Relaxed structures: Ge3Si3N8

One point defect at a time was put into Ge3Si3N8: Ge vacancy; Si interstitial; H interstitial. The perfect cell has 28 atoms. Its lattice was held, and the atoms relaxed.

A neutral Ge vacancy in Ge3Si3N8 (R3), 28-atom cell, spin-polarized, relaxed in PBEsol (GPAW):
27
Lattice="4.7044 -2.7161 3.8518 -4.7044 -2.7161 3.8518 0 -5.4322 -3.8518" pbc="T T T"
N 0.019 -5.433 -3.457
N -0.006 -5.434 -0.595
Si 1.156 -6.78 -0.478
Si -1.77 -5.773 -0.479
Si 0.627 -3.755 -0.467
Ge -2.884 -8.46 0.526
N -2.083 -6.854 0.82
N 2.318 -6.432 0.774
N -0.313 -2.937 0.771
Si 0.598 -9.164 1.45
N 2.321 -9.121 1.83
N -4.355 -5.593 1.86
N 2.145 -1.541 1.91
N -0.077 -5.529 2.194
Ge 1.72 -5.771 2.399
Ge -0.58 -3.785 2.396
N -0.151 -8.281 2.72
N 2.671 -4.198 2.714
N -2.406 -3.824 2.757
N 2.036 -7.016 3.775
N 0.265 -2.83 3.79
N -2.44 -6.48 3.879
Ge -0.557 -9.112 4.28
Ge 3.521 -4.071 4.33
N 0.021 -5.429 5.093
Si 1.162 -6.806 5.3
Si -1.75 -5.77 5.278

A neutral Si interstitial in Ge3Si3N8 (R3), 28-atom cell, relaxed in PBEsol (GPAW):
29
Lattice="4.7044 -2.7161 3.8518 -4.7044 -2.7161 3.8518 0 -5.4322 -3.8518" pbc="T T T"
Si -0.479 -3.853 -1.327
N -0.22 -5.537 -0.813
Si 0.96 -6.816 -0.634
Si -1.936 -5.792 -0.437
N -0.023 -0.171 0.113
Si 1.227 -2.74 0.194
Ge 3.992 -6.555 0.275
Ge -2.928 -8.376 0.439
N 2.149 -6.501 0.474
N -0.377 -3.061 0.791
N -2.184 -6.831 0.921
Si -3.478 -4.018 1.527
N 1.877 -1.749 1.615
N 2.204 -9.131 1.888
N 0.11 -5.552 2.18
Ge 1.959 -5.975 2.308
Ge -1.155 -6.805 2.45
Ge -0.51 -3.884 2.419
N -0.479 -8.481 2.49
N -4.079 -5.284 2.485
N -2.276 -3.663 2.738
N 2.556 -4.187 2.802
N 0.252 -2.872 3.723
N 1.775 -7.164 3.847
N -2.133 -6.477 3.989
Ge 3.426 -4.127 4.415
N 0.109 -5.402 5.138
Si 0.564 -3.721 5.195
Si -1.513 -5.849 5.477

A neutral H interstitial in Ge3Si3N8 (R3), 28-atom cell, relaxed in PBEsol (GPAW):
{"group": "R3", "cell": {"a": 9.409, "c": 11.556}, "sites": [["Ge", "9b", 0.1595, 0.7144, 0.7136], ["Ge", "9b", 0.1687, 0.7129, 0.2148], ["H", "3a", 0, 0, 0.1493], ["N", "3a", 0, 0, 0.0532], ["N", "3a", 0, 0, 0.2824], ["N", "3a", 0, 0, 0.5322], ["N", "3a", 0, 0, 0.7908], ["N", "9b", 0.1416, 0.3488, 0.8379], ["N", "9b", 0.143, 0.3495, 0.3375], ["N", "9b", 0.1535, 0.8003, 0.574], ["N", "9b", 0.1549, 0.8012, 0.0761], ["Si", "9b", 0.1631, 0.4573, 0.9674], ["Si", "9b", 0.1658, 0.4598, 0.4659]]}
